Orthorhombic Cd2ZnO3 from first principles

This crystal was modelled from Mg2ZnO3 (Immm; itself made from MgO by substitution) by replacing Mg by Cd.

Method
Structure relaxed by PBE in the program VASP. Relaxed separately: the machine-learned potential MACE-MPA-0.

Computing times, on virtual CPUs of a shared server
Method | k-points | One run
PBE (VASP) | 13×13×13 | 2.9 min on 6 CPUs
MACE-MPA-0 | n/a | under 1 s on 1 CPU
One run is the wall time to compute the 6-atom cell from scratch, at fixed geometry with those k-points, plus any analysis of its bands, orbitals and charges, which differs between methods.

A machine-learned potential finds that this structure, once disturbed, distorts and gains at least 7 meV per atom. The density of states is a broadened average over interpolated bands, and can be 20% or more from the value at the Fermi level itself. The orbitals' densities at the program's own Fermi level add up to more than the PBE density of states. Two such values in three are over 10% too low, and some by half.

Structure
Orthorhombic, Immm (No. 71), with a = 3.244 Å, b = 4.704 Å, c = 9.863 Å
O 4j (1/2, 0, 0.149), 2d (0, 1/2, 0)
Cd 4i (0, 0, 0.333)
Zn 2a (0, 0, 0)

Properties
Property | Method and value
Formation energy (eV/atom) | PBE gives −1.065, MACE-MPA-0 gives −1.206
Volume per atom (Å³) | PBE gives 12.54, MACE-MPA-0 gives 12.44
Bulk modulus (GPa) | MACE-MPA-0 gives 136
Density of states at E_F (states/eV per atom) | PBE gives 0.03

It has no band gap in PBE, and the states at the Fermi level are mainly O p.

Stability
At 0 K, MACE-MPA-0 finds it unstable, with imaginary vibration at the zone centre (down to 88i cm⁻¹).